Relaxed structures: Mo2Se3Te

In Mo2Se3Te, every Mo atom was replaced by Sn, W or Re. Each began in the structure of Mo2Se3Te, and the atoms and the lattice relaxed within its symmetry.

Sn2Se3Te (P3m1), held on the lattice of Mo2Se3Te, relaxed in PBE+D3(BJ):
{"group": "P3m1", "cell": {"a": 3.331, "c": 12.97}, "sites": [["Se", "1a", 0, 0, 0.4211], ["Se", "1c", "2/3", "1/3", 0.5936], ["Se", "1c", "2/3", "1/3", 0.8988], ["Sn", "1a", 0, 0, 0.7427], ["Sn", "1c", "2/3", "1/3", 0.2715], ["Te", "1a", 0, 0, 0.0723]]}
